Relaxed structures: Mg2CoZn3

Superlattices of Mg2CoZn3 and Mg2CoCd3 were built with (0001) interfaces. Each has n planes of Zn and then n of Cd, and n was varied. Indices refer to the conventional cell of the ordered crystal (R-3m). On the cubic axes of the simpler crystal in which Co and Zn aren't told apart, (0001) is of the type {111}. Each stands free: its atoms and lattice relaxed, so the two kinds of layer share one in-plane lattice. The two pure crystals are given unstrained, in the same structure.

Mg2CoZn3 (R-3m), relaxed in PBEsol:
{"group": "R-3m", "cell": {"a": 5.008, "c": 12.175}, "sites": [["Co", "3a", 0, 0, 0], ["Mg", "6c", 0, 0, 0.3697], ["Zn", "9d", 0, 0.5, 0.5]]}

Mg4Co2Zn3Cd3 (R-3m), 1 + 1 superlattice, spin-polarized, unstable to distortion according to a learned potential, relaxed in r2SCAN (doubtful):
{"group": "R-3m", "cell": {"a": 5.38, "c": 25.445}, "sites": [["Cd", "9d", 0, 0.5, 0.5], ["Co", "6c", 0, 0, 0.2561], ["Mg", "6c", 0, 0, 0.0607], ["Mg", "6c", 0, 0, 0.4311], ["Zn", "9e", 0, 0.5, 0]]}

Mg4Co2Zn3Cd3 (R-3m), 2 + 2 superlattice, spin-polarized, unstable to distortion according to a learned potential, relaxed in PBEsol:
{"group": "R-3m", "cell": {"a": 5.305, "c": 49.959}, "sites": [["Cd", "18h", 0.0004, 0.5002, 0.3773], ["Co", "3a", 0, 0, 0], ["Co", "3b", 0, 0, 0.5], ["Co", "6c", 0, 0, 0.2443], ["Mg", "6c", 0, 0, 0.0964], ["Mg", "6c", 0, 0, 0.1581], ["Mg", "6c", 0, 0, 0.3424], ["Mg", "6c", 0, 0, 0.4121], ["Zn", "18h", 0.0015, 0.5008, 0.1273]]}

Mg4Co2Zn3Cd3 (R-3m), 2 + 2 superlattice, spin-polarized, unstable to distortion according to a learned potential, relaxed in r2SCAN (doubtful):
{"group": "R-3m", "cell": {"a": 5.378, "c": 50.671}, "sites": [["Cd", "18h", 0.0005, 0.5003, 0.3777], ["Co", "3a", 0, 0, 0], ["Co", "3b", 0, 0, 0.5], ["Co", "6c", 0, 0, 0.2439], ["Mg", "6c", 0, 0, 0.0971], ["Mg", "6c", 0, 0, 0.1579], ["Mg", "6c", 0, 0, 0.343], ["Mg", "6c", 0, 0, 0.4122], ["Zn", "18h", 0.0031, 0.5016, 0.1281]]}

Mg2CoCd3 (R-3m), spin-polarized, unstable to distortion according to a learned potential, relaxed in r2SCAN (doubtful):
{"group": "R-3m", "cell": {"a": 5.598, "c": 13.146}, "sites": [["Cd", "9d", 0, 0.5, 0.5], ["Co", "3a", 0, 0, 0], ["Mg", "6c", 0, 0, 0.3711]]}
